Relaxed structures: Mg4CePtAg2

A uniaxial stress strained Mg4CePtAg2 along [11-20]. Positive strain is tensile. Indices refer to the conventional cell of the ordered crystal (R-3m). The atoms and the rest of the lattice relaxed, so that the only stress is the imposed one.

Mg4CePtAg2 (R-3m), -0.5% uniaxial strain along [11-20], spin-polarized, relaxed in PBEsol (GPAW):
{"group": "C2/m", "cell": {"a": 8.063, "b": 4.622, "c": 9.189, "beta": 107.38}, "sites": [["Ag", "4i", 0.2449, 0.5, 0.2352], ["Ce", "2a", 0, 0, 0], ["Mg", "4i", 0.0967, 0.5, 0.7913], ["Mg", "4i", 0.1376, 0, 0.413], ["Pt", "2d", 0, 0.5, 0.5]]}

Mg4CePtAg2 (R-3m), -1% uniaxial strain along [11-20], spin-polarized, relaxed in PBEsol (GPAW):
{"group": "C2/m", "cell": {"a": 8.08, "b": 4.598, "c": 9.222, "beta": 107.71}, "sites": [["Ag", "4i", 0.245, 0.5, 0.2363], ["Ce", "2a", 0, 0, 0], ["Mg", "4i", 0.0963, 0.5, 0.791], ["Mg", "4i", 0.1375, 0, 0.4127], ["Pt", "2d", 0, 0.5, 0.5]]}

Mg4CePtAg2 (R-3m), -1.5% uniaxial strain along [11-20], spin-polarized, relaxed in PBEsol (GPAW):
{"group": "C2/m", "cell": {"a": 8.099, "b": 4.575, "c": 9.256, "beta": 108.09}, "sites": [["Ag", "4i", 0.2454, 0.5, 0.2378], ["Ce", "2a", 0, 0, 0], ["Mg", "4i", 0.0958, 0.5, 0.7908], ["Mg", "4i", 0.1373, 0, 0.4125], ["Pt", "2d", 0, 0.5, 0.5]]}

Mg4CePtAg2 (R-3m), -1.5% uniaxial strain along [11-20], other dimensions held, spin-polarized, relaxed in PBEsol (GPAW):
{"group": "C2/m", "cell": {"a": 8.045, "b": 4.575, "c": 9.154, "beta": 107.04}, "sites": [["Ag", "4i", 0.2434, 0.5, 0.2384], ["Ce", "2a", 0, 0, 0], ["Mg", "4i", 0.0986, 0.5, 0.792], ["Mg", "4i", 0.1373, 0, 0.4119], ["Pt", "2d", 0, 0.5, 0.5]]}
